Relaxed structures: ZnAl2O4

Biaxial strain was applied to ZnAl2O4 in the (001) plane. Positive strain is tensile. The atoms and the rest of the lattice relaxed, so that the only stress is the imposed one.

ZnAl2O4 (Fd-3m), -0.5% biaxial strain in the (001) plane, relaxed in r2SCAN (VASP):
{"group": "I4_1/amd", "origin": 2, "cell": {"a": 5.685, "c": 8.124}, "sites": [["Al", "8d", 0, 0, 0.5], ["O", "16h", 0, 0.0277, 0.2651], ["Zn", "4a", 0, 0.25, 0.875]]}

ZnAl2O4 (Fd-3m), -0.5% biaxial strain in the (001) plane, relaxed in PBEsol (VASP):
{"group": "I4_1/amd", "origin": 2, "cell": {"a": 5.697, "c": 8.141}, "sites": [["Al", "8d", 0, 0, 0.5], ["O", "16h", 0, 0.0271, 0.2648], ["Zn", "4a", 0, 0.25, 0.875]]}

ZnAl2O4 (Fd-3m), -1% biaxial strain in the (001) plane, relaxed in r2SCAN (VASP):
{"group": "I4_1/amd", "origin": 2, "cell": {"a": 5.657, "c": 8.168}, "sites": [["Al", "8d", 0, 0, 0.5], ["O", "16h", 0, 0.0267, 0.2658], ["Zn", "4a", 0, 0.25, 0.875]]}

ZnAl2O4 (Fd-3m), -1% biaxial strain in the (001) plane, relaxed in PBEsol (VASP):
{"group": "I4_1/amd", "origin": 2, "cell": {"a": 5.669, "c": 8.185}, "sites": [["Al", "8d", 0, 0, 0.5], ["O", "16h", 0, 0.0262, 0.2656], ["Zn", "4a", 0, 0.25, 0.875]]}

ZnAl2O4 (Fd-3m), -1.5% biaxial strain in the (001) plane, relaxed in r2SCAN (VASP):
{"group": "I4_1/amd", "origin": 2, "cell": {"a": 5.628, "c": 8.212}, "sites": [["Al", "8d", 0, 0, 0.5], ["O", "16h", 0, 0.0258, 0.2666], ["Zn", "4a", 0, 0.25, 0.875]]}

ZnAl2O4 (Fd-3m), -1.5% biaxial strain in the (001) plane, relaxed in PBEsol (VASP):
{"group": "I4_1/amd", "origin": 2, "cell": {"a": 5.64, "c": 8.23}, "sites": [["Al", "8d", 0, 0, 0.5], ["O", "16h", 0, 0.0252, 0.2664], ["Zn", "4a", 0, 0.25, 0.875]]}

ZnAl2O4 (Fd-3m), -1.5% biaxial strain in the (001) plane, other dimensions held, relaxed in r2SCAN (VASP):
{"group": "I4_1/amd", "origin": 2, "cell": {"a": 5.628, "c": 8.081}, "sites": [["Al", "8d", 0, 0, 0.5], ["O", "16h", 0, 0.0267, 0.2653], ["Zn", "4a", 0, 0.25, 0.875]]}

ZnAl2O4 (Fd-3m), -1.5% biaxial strain in the (001) plane, other dimensions held, relaxed in PBEsol (VASP):
{"group": "I4_1/amd", "origin": 2, "cell": {"a": 5.64, "c": 8.098}, "sites": [["Al", "8d", 0, 0, 0.5], ["O", "16h", 0, 0.0262, 0.2651], ["Zn", "4a", 0, 0.25, 0.875]]}
